Relaxed structures: PtAg3

Films of PtAg3 with (100) faces were cut to different thicknesses. Each has the bulk's composition, and bare surfaces. The in-plane lattice was held at the bulk's, and all atoms relaxed.

The (100) surface of PtAg3 (I4/mmm), 4.0 Å film, relaxed in r2SCAN:
8
Lattice="4.0841 0 0 0 7.9849 0 0 0 15.0204" pbc="T T F"
Ag 2.042 0 6.238
Ag 0 2.232 6.472
Ag 0 5.752 6.472
Pt 2.042 3.992 6.944
Pt 0 0 8.076
Ag 2.042 1.76 8.548
Ag 2.042 6.225 8.548
Ag 0 3.992 8.783

The (100) surface of PtAg3 (I4/mmm), 4.0 Å film, relaxed in PBEsol:
8
Lattice="4.0426 0 0 0 7.8937 0 0 0 15.0204" pbc="T T F"
Ag 2.021 0 6.269
Ag 0 2.19 6.483
Ag 0 5.704 6.483
Pt 2.021 3.947 6.916
Pt 0 0 8.104
Ag 2.021 1.757 8.537
Ag 2.021 6.137 8.537
Ag 0 3.947 8.751

The (100) surface of PtAg3 (I4/mmm), 4.0 Å film, relaxed in r2SCAN+SOC:
8
Lattice="4.0821 0 0 0 7.9797 0 0 0 15.0204" pbc="T T F"
Ag 2.041 0 6.241
Ag 0 2.229 6.474
Ag 0 5.75 6.474
Pt 2.041 3.99 6.943
Pt 0 0 8.078
Ag 2.041 1.761 8.546
Ag 2.041 6.219 8.546
Ag 0 3.99 8.779

The (100) surface of PtAg3 (I4/mmm), 6.1 Å film, relaxed in r2SCAN:
12
Lattice="4.0841 0 0 0 7.9849 0 0 0 17.0409" pbc="T T F"
Ag 2.042 0 6.542
Ag 0 2.05 6.462
Ag 0 5.935 6.462
Pt 2.042 3.992 6.589
Pt 0 0 8.52
Ag 2.042 1.977 8.52
Ag 0 3.992 8.52
Ag 2.042 6.008 8.52
Ag 2.042 0 10.499
Pt 2.042 3.992 10.452
Ag 0 2.05 10.578
Ag 0 5.935 10.578

The (100) surface of PtAg3 (I4/mmm), 6.1 Å film, relaxed in PBEsol:
12
Lattice="4.0426 0 0 0 7.8937 0 0 0 17.0409" pbc="T T F"
Ag 0 2.023 6.484
Ag 0 5.871 6.484
Ag 2.021 0 6.552
Pt 2.021 3.947 6.606
Pt 0 0 8.52
Ag 2.021 1.952 8.52
Ag 0 3.947 8.52
Ag 2.021 5.942 8.52
Pt 2.021 3.947 10.434
Ag 2.021 0 10.489
Ag 0 2.023 10.557
Ag 0 5.871 10.557

The (100) surface of PtAg3 (I4/mmm), 6.1 Å film, relaxed in r2SCAN+SOC:
12
Lattice="4.0821 0 0 0 7.9797 0 0 0 17.0409" pbc="T T F"
Ag 2.041 0 6.541
Ag 0 2.05 6.462
Ag 0 5.93 6.462
Pt 2.041 3.99 6.591
Pt 0 0 8.52
Ag 2.041 1.974 8.52
Ag 0 3.99 8.52
Ag 2.041 6.006 8.52
Pt 2.041 3.99 10.45
Ag 2.041 0 10.499
Ag 0 2.05 10.579
Ag 0 5.93 10.579

The (100) surface of PtAg3 (I4/mmm), 8.1 Å film, relaxed in r2SCAN:
16
Lattice="4.0841 0 0 0 7.9849 0 0 0 19.0613" pbc="T T F"
Ag 0 2.085 6.449
Ag 0 5.9 6.449
Ag 2.042 0 6.496
Pt 2.042 3.992 6.626
Pt 0 0 8.414
Ag 2.042 1.99 8.513
Ag 2.042 5.995 8.513
Ag 0 3.992 8.573
Ag 2.042 0 10.488
Ag 0 2.003 10.548
Ag 0 5.982 10.548
Pt 2.042 3.992 10.647
Pt 0 0 12.436
Ag 2.042 1.908 12.612
Ag 0 3.992 12.566
Ag 2.042 6.077 12.612

The (100) surface of PtAg3 (I4/mmm), 8.1 Å film, relaxed in PBEsol:
16
Lattice="4.0426 0 0 0 7.8937 0 0 0 19.0613" pbc="T T F"
Ag 2.021 0 6.523
Ag 0 2.052 6.483
Ag 0 5.842 6.483
Pt 2.021 3.947 6.643
Pt 0 0 8.435
Ag 2.021 1.967 8.523
Ag 2.021 5.926 8.523
Ag 0 3.947 8.575
Ag 2.021 0 10.486
Ag 0 1.979 10.538
Ag 0 5.914 10.538
Pt 2.021 3.947 10.627
Pt 0 0 12.419
Ag 0 3.947 12.538
Ag 2.021 1.895 12.579
Ag 2.021 5.999 12.579

The (100) surface of PtAg3 (I4/mmm), 8.1 Å film, relaxed in r2SCAN+SOC:
16
Lattice="4.0821 0 0 0 7.9797 0 0 0 19.0613" pbc="T T F"
Ag 0 2.083 6.45
Ag 0 5.896 6.45
Ag 2.041 0 6.496
Pt 2.041 3.99 6.627
Pt 0 0 8.414
Ag 2.041 1.988 8.513
Ag 2.041 5.991 8.513
Ag 0 3.99 8.574
Ag 2.041 0 10.487
Ag 0 2.001 10.548
Ag 0 5.978 10.548
Pt 2.041 3.99 10.648
Pt 0 0 12.434
Ag 2.041 1.906 12.612
Ag 0 3.99 12.565
Ag 2.041 6.073 12.612
